Relaxed structures: CoIn2

In CoIn2, every In atom was replaced by Cd, Sn or Pb. Each began in the structure of CoIn2, and the atoms and the lattice relaxed within its symmetry.

CoIn2 (Fddd), relaxed in PBEsol (VASP):
{"group": "Fddd", "origin": 2, "cell": {"a": 5.149, "b": 9.378, "c": 17.573}, "sites": [["Co", "16g", 0.125, 0.125, 0.2535], ["In", "16f", 0.125, 0.2831, 0.125], ["In", "16g", 0.125, 0.125, 0.5353]]}

CoSn2 (Fddd), relaxed in PBEsol (VASP):
{"group": "Fddd", "origin": 2, "cell": {"a": 5.215, "b": 9.586, "c": 17.181}, "sites": [["Co", "16g", 0.125, 0.125, 0.2526], ["Sn", "16f", 0.125, 0.2863, 0.125], ["Sn", "16g", 0.125, 0.125, 0.5402]]}

CoPb2 (Fddd), spin-polarized, relaxed in PBEsol (VASP):
{"group": "Fddd", "origin": 2, "cell": {"a": 5.45, "b": 10.011, "c": 17.929}, "sites": [["Co", "16g", 0.125, 0.125, 0.4961], ["Pb", "16f", 0.125, 0.2857, 0.625], ["Pb", "16g", 0.125, 0.125, 0.0393]]}

CoPb2 (Fddd), held on the lattice of CoIn2, relaxed in PBEsol (VASP):
{"group": "Fddd", "origin": 2, "cell": {"a": 5.148, "b": 9.377, "c": 17.572}, "sites": [["Co", "16g", 0.125, 0.125, 0.4982], ["Pb", "16f", 0.125, 0.2888, 0.625], ["Pb", "16g", 0.125, 0.125, 0.0414]]}
